Relaxed structures: Ca3Ni2Ga3

Films of Ca3Ni2Ga3 with (010) faces were cut to different thicknesses. Each has the bulk's composition, and bare surfaces. Indices refer to the conventional cell of the ordered crystal (C2/m). The in-plane lattice was held at the bulk's, and all atoms relaxed.

Ca3Ni2Ga3 (C2/m), relaxed in PBEsol:
{"group": "C2/m", "cell": {"a": 15.98, "b": 4.078, "c": 5.068, "beta": 99.23}, "sites": [["Ca", "2a", 0, 0, 0], ["Ca", "4i", 0.1566, 0, 0.5689], ["Ga", "2d", 0, 0.5, 0.5], ["Ga", "4i", 0.1452, 0.5, 0.071], ["Ni", "4i", 0.2196, 0, 0.0836]]}

Ca3Ni2Ga3 (C2/m), relaxed in r2SCAN+rVV10:
{"group": "C2/m", "cell": {"a": 16.095, "b": 4.085, "c": 5.089, "beta": 99.07}, "sites": [["Ca", "2a", 0, 0, 0], ["Ca", "4i", 0.1556, 0, 0.5672], ["Ga", "2d", 0, 0.5, 0.5], ["Ga", "4i", 0.1465, 0.5, 0.0705], ["Ni", "4i", 0.2192, 0, 0.0808]]}

The (010) surface of Ca3Ni2Ga3 (C2/m), 4.1 Å film, relaxed in r2SCAN:
16
Lattice="16.1807 -0.0216 0 -0.8112 5.0557 0 0 0 15.038" pbc="T T F"
Ca 2.108 0.361 5.811
Ca 13.262 4.674 5.811
Ca 7.685 2.517 6.511
Ga -0.406 2.528 6.631
Ni 4.367 2.159 6.986
Ni 11.002 2.875 6.986
Ga 10.75 0.427 7.16
Ga 4.62 4.607 7.16
Ga 13.116 2.069 7.878
Ga 2.254 2.965 7.878
Ni 3.317 0.358 8.052
Ni 12.052 4.676 8.052
Ga 8.09 -0.011 8.407
Ca 0 0 8.527
Ca 5.577 2.156 9.227
Ca 9.793 2.878 9.227

The (010) surface of Ca3Ni2Ga3 (C2/m), 4.1 Å film, relaxed in PBEsol:
16
Lattice="15.9691 -0.0012 0 -0.7943 5.0055 0 0 0 15.038" pbc="T T F"
Ca 2.107 0.347 5.816
Ca 13.068 4.657 5.816
Ca 7.587 2.502 6.513
Ga -0.397 2.503 6.642
Ni 4.363 2.133 6.971
Ni 10.812 2.871 6.971
Ga 10.618 0.406 7.146
Ga 4.557 4.599 7.146
Ga 12.939 2.095 7.892
Ga 2.236 2.909 7.892
Ni 3.225 0.369 8.067
Ni 11.95 4.635 8.067
Ga 7.985 -0.001 8.396
Ca 0 0 8.525
Ca 5.48 2.155 9.222
Ca 9.694 2.849 9.222

The (010) surface of Ca3Ni2Ga3 (C2/m), 6.1 Å film, relaxed in r2SCAN:
24
Lattice="16.1807 -0.0216 0 -0.8112 5.0557 0 0 0 17.076" pbc="T T F"
Ca 10.77 0.303 6.506
Ga 1.98 1.094 6.489
Ga 13.389 3.94 6.489
Ca 4.599 4.731 6.506
Ca 7.685 2.517 6.602
Ni 4.131 2.014 6.652
Ga -0.406 2.528 6.713
Ni 11.238 3.02 6.652
Ca 0 0 8.538
Ga 8.09 -0.011 8.538
Ni 3.205 0.93 8.538
Ca 13.341 1.688 8.538
Ga 5.415 2.292 8.538
Ga 9.955 2.742 8.538
Ca 2.028 3.346 8.538
Ni 12.164 4.104 8.538
Ni 4.131 2.014 10.424
Ga -0.406 2.528 10.363
Ni 11.238 3.02 10.424
Ca 7.685 2.517 10.474
Ca 10.77 0.303 10.57
Ga 1.98 1.094 10.587
Ga 13.389 3.94 10.587
Ca 4.599 4.731 10.57

The (010) surface of Ca3Ni2Ga3 (C2/m), 6.1 Å film, relaxed in PBEsol:
24
Lattice="15.9691 -0.0012 0 -0.7943 5.0055 0 0 0 17.076" pbc="T T F"
Ca 10.624 0.333 6.521
Ga 1.985 0.983 6.496
Ga 13.19 4.021 6.496
Ca 4.551 4.671 6.521
Ca 7.587 2.502 6.556
Ni 4.109 1.989 6.65
Ga -0.397 2.503 6.708
Ni 11.066 3.016 6.65
Ca 0 0 8.538
Ga 7.985 -0.001 8.538
Ni 3.23 0.851 8.538
Ca 13.141 1.765 8.538
Ga 5.407 2.243 8.538
Ga 9.768 2.761 8.538
Ca 2.034 3.239 8.538
Ni 11.944 4.154 8.538
Ni 4.109 1.989 10.426
Ga -0.397 2.503 10.368
Ni 11.066 3.016 10.426
Ca 7.587 2.502 10.52
Ca 10.624 0.333 10.555
Ga 1.985 0.983 10.58
Ga 13.19 4.021 10.58
Ca 4.551 4.671 10.555

The (010) surface of Ca3Ni2Ga3 (C2/m), 8.2 Å film, relaxed in r2SCAN:
32
Lattice="16.1807 -0.0216 0 -0.8112 5.0557 0 0 0 19.1141" pbc="T T F"
Ca 7.685 2.517 5.456
Ca 12.054 0.37 6.296
Ca 3.316 4.664 6.296
Ga -0.406 2.528 6.852
Ga 8.09 -0.011 7.029
Ni 2.054 2.083 7.039
Ni 13.316 2.951 7.039
Ga 14.905 0.106 7.503
Ga 0.464 4.928 7.503
Ga 4.434 2.232 7.86
Ga 10.936 2.802 7.86
Ca 7.685 2.517 8.741
Ni 3.05 0.582 8.869
Ni 12.319 4.452 8.869
Ca 10.269 0.337 9.511
Ca 5.101 4.697 9.511
Ca 13.597 2.158 9.603
Ca 1.773 2.876 9.603
Ni 4.635 1.935 10.245
Ni 10.735 3.099 10.245
Ca 0 0 10.373
Ga 3.251 0.285 11.254
Ga 12.118 4.749 11.254
Ga 8.96 2.389 11.611
Ga 6.409 2.645 11.611
Ni 5.631 0.434 12.075
Ga -0.406 2.528 12.085
Ni 9.739 4.6 12.075
Ga 8.09 -0.011 12.262
Ca 11.812 2.126 12.818
Ca 3.558 2.908 12.818
Ca 0 0 13.658

The (010) surface of Ca3Ni2Ga3 (C2/m), 8.2 Å film, relaxed in PBEsol:
32
Lattice="15.9691 -0.0012 0 -0.7943 5.0055 0 0 0 19.1141" pbc="T T F"
Ca 7.587 2.502 5.62
Ca 11.772 0.353 6.306
Ca 3.403 4.651 6.306
Ga -0.397 2.503 6.912
Ni 2.099 2.139 7.024
Ni 13.076 2.866 7.024
Ga 7.985 -0.001 7.163
Ga 14.666 0.09 7.385
Ga 0.509 4.914 7.385
Ga 4.493 2.225 7.874
Ga 10.681 2.779 7.874
Ni 3.038 0.587 8.825
Ni 12.137 4.418 8.825
Ca 7.587 2.502 8.903
Ca 10.155 0.356 9.564
Ca 13.402 2.144 9.55
Ca 1.773 2.86 9.55
Ca 5.02 4.648 9.564
Ca 0 0 10.211
Ni 4.549 1.916 10.289
Ni 10.626 3.089 10.289
Ga 3.094 0.277 11.24
Ga 12.081 4.727 11.24
Ga 8.89 2.41 11.729
Ga 6.285 2.594 11.729
Ga -0.397 2.503 11.951
Ni 5.488 0.364 12.09
Ni 9.687 4.641 12.09
Ga 7.985 -0.001 12.202
Ca 11.784 2.148 12.808
Ca 3.391 2.856 12.808
Ca 0 0 13.494

The (010) surface of Ca3Ni2Ga3 (C2/m), 10.2 Å film, relaxed in r2SCAN:
40
Lattice="16.1807 -0.0216 0 -0.8112 5.0557 0 0 0 21.1521" pbc="T T F"
Ca 10.797 0.362 6.48
Ca 4.573 4.672 6.48
Ga 2.032 0.89 6.557
Ni 4.123 1.965 6.643
Ca 7.685 2.517 6.605
Ni 11.247 3.069 6.643
Ga 13.337 4.144 6.557
Ga -0.406 2.528 6.769
Ga 8.09 -0.011 8.319
Ni 3.391 0.774 8.532
Ni 11.979 4.26 8.532
Ca 13.307 1.909 8.635
Ga 5.414 2.196 8.551
Ga 9.955 2.838 8.551
Ca 2.062 3.125 8.635
Ca 0 0 8.661
Ca 10.458 0.371 10.576
Ga 2.283 0.507 10.576
Ni 4.244 1.868 10.576
Ga -0.406 2.528 10.576
Ca 7.685 2.517 10.576
Ni 11.126 3.166 10.576
Ga 13.087 4.527 10.576
Ca 4.912 4.663 10.576
Ca 0 0 12.491
Ca 13.307 1.909 12.517
Ca 2.062 3.125 12.517
Ni 3.391 0.774 12.62
Ga 5.414 2.196 12.601
Ga 9.955 2.838 12.601
Ni 11.979 4.26 12.62
Ga 8.09 -0.011 12.834
Ga -0.406 2.528 14.383
Ni 4.123 1.965 14.509
Ca 7.685 2.517 14.547
Ni 11.247 3.069 14.509
Ga 2.032 0.89 14.595
Ga 13.337 4.144 14.595
Ca 10.797 0.362 14.673
Ca 4.573 4.672 14.673

The (010) surface of Ca3Ni2Ga3 (C2/m), 10.2 Å film, relaxed in PBEsol:
40
Lattice="15.9691 -0.0012 0 -0.7943 5.0055 0 0 0 21.1521" pbc="T T F"
Ca 10.655 0.381 6.488
Ca 4.52 4.624 6.488
Ga 1.999 0.81 6.576
Ca 7.587 2.502 6.573
Ga 13.175 4.195 6.576
Ni 4.07 1.945 6.652
Ni 11.105 3.059 6.652
Ga -0.397 2.503 6.792
Ga 7.985 -0.001 8.336
Ni 3.384 0.729 8.542
Ni 11.791 4.275 8.542
Ca 13.111 1.944 8.637
Ga 5.386 2.176 8.552
Ga 9.789 2.828 8.552
Ca 2.064 3.06 8.637
Ca 0 0 8.674
Ca 10.343 0.393 10.576
Ga 2.251 0.468 10.576
Ni 4.204 1.858 10.576
Ga -0.397 2.503 10.576
Ca 7.587 2.502 10.576
Ni 10.971 3.147 10.576
Ga 12.924 4.536 10.576
Ca 4.832 4.611 10.576
Ca 0 0 12.478
Ca 13.111 1.944 12.515
Ca 2.064 3.06 12.515
Ni 3.384 0.729 12.61
Ga 5.386 2.176 12.6
Ga 9.789 2.828 12.6
Ni 11.791 4.275 12.61
Ga 7.985 -0.001 12.816
Ga -0.397 2.503 14.36
Ni 4.07 1.945 14.5
Ni 11.105 3.059 14.5
Ga 1.999 0.81 14.576
Ca 7.587 2.502 14.579
Ga 13.175 4.195 14.576
Ca 10.655 0.381 14.664
Ca 4.52 4.624 14.664

The (010) surface of Ca3Ni2Ga3 (C2/m), 10.2 Å film, relaxed in r2SCAN+rVV10:
40
Lattice="16.0961 -0.0109 0 -0.8036 5.0254 0 0 0 21.1521" pbc="T T F"
Ca 10.744 0.367 6.474
Ca 4.549 4.647 6.474
Ga 2.012 0.874 6.565
Ca 7.646 2.507 6.591
Ga 13.28 4.141 6.565
Ni 4.096 1.958 6.651
Ni 11.196 3.057 6.651
Ga -0.402 2.513 6.778
Ga 8.048 -0.005 8.325
Ni 3.377 0.768 8.537
Ni 11.915 4.246 8.537
Ca 13.236 1.908 8.64
Ga 5.396 2.189 8.553
Ga 9.896 2.826 8.553
Ca 2.057 3.107 8.64
Ca 0 0 8.668
Ca 10.404 0.376 10.576
Ga 2.266 0.507 10.576
Ni 4.226 1.864 10.576
Ga -0.402 2.513 10.576
Ca 7.646 2.507 10.576
Ni 11.067 3.15 10.576
Ga 13.026 4.507 10.576
Ca 4.889 4.639 10.576
Ca 0 0 12.485
Ca 13.236 1.908 12.512
Ca 2.057 3.107 12.512
Ni 3.377 0.768 12.615
Ga 5.396 2.189 12.599
Ga 9.896 2.826 12.599
Ni 11.915 4.246 12.615
Ga 8.048 -0.005 12.827
Ga -0.402 2.513 14.374
Ni 4.096 1.958 14.501
Ni 11.196 3.057 14.501
Ga 2.012 0.874 14.587
Ca 7.646 2.507 14.561
Ga 13.28 4.141 14.587
Ca 10.744 0.367 14.679
Ca 4.549 4.647 14.679
